Crystal record: Sn4Se2TeS (C2/m)

This crystal was modelled from Ge2SeTe (R-3m; itself made from GeSe by substitution) by replacing Ge by Sn, then replacing 50% of the Te by S in an ordered pattern.

How was it computed?
We optimised the atoms and lattice with plane-wave PBEsol in VASP, keeping the symmetry. For comparison we relaxed it with the machine-learned potential PET-OMat-S.

Computing times, on virtual CPUs of a shared server
Method | k-points | One run
PBEsol (VASP) | 6×6×4 | not given
mBJ (VASP) | 6×6×4 | not given
HSE06 (PySCF) | 3×3×2 | 23 min on 1 CPU
PET-OMat-S | n/a | under 1 s on 1 CPU
One run is the wall time to compute the 8-atom cell from scratch, at fixed geometry with those k-points, plus any analysis of its bands, orbitals and charges, which differs between methods.

The formation energy's elemental references include the S8 molecule.

Where are the atoms?
data_Sn4Se2TeS
_symmetry_space_group_name_H-M 'C2/m'
_symmetry_Int_Tables_number 12
_cell_length_a 14.087
_cell_length_b 4.232
_cell_length_c 7.264
_cell_angle_alpha 90
_cell_angle_beta 99.47
_cell_angle_gamma 90
loop_
_atom_site_label
_atom_site_fract_x
_atom_site_fract_y
_atom_site_fract_z
Sn1 0.1321 0 0.3602
Sn2 0.379 0 0.1077
Se1 0.2384 0 0.7472
S1 0 0 0
Te1 0 0.5 0.5

What does the calculation predict?
Formation energy (eV/atom): PBEsol gives −0.395, PET-OMat-S gives −0.383
Volume per atom (Å³): PBEsol gives 26.70, PET-OMat-S gives 28.23
Bulk modulus (GPa): PET-OMat-S gives 46

It has no band gap in PBEsol.

What is known of its stability?
At 0 K, PET-OMat-S finds it unstable, with imaginary vibration at the zone centre (down to 52i cm⁻¹). Its PBEsol energy of mixing from Sn2SeTe and Sn2SeS in the R-3m structure is +14 meV/atom.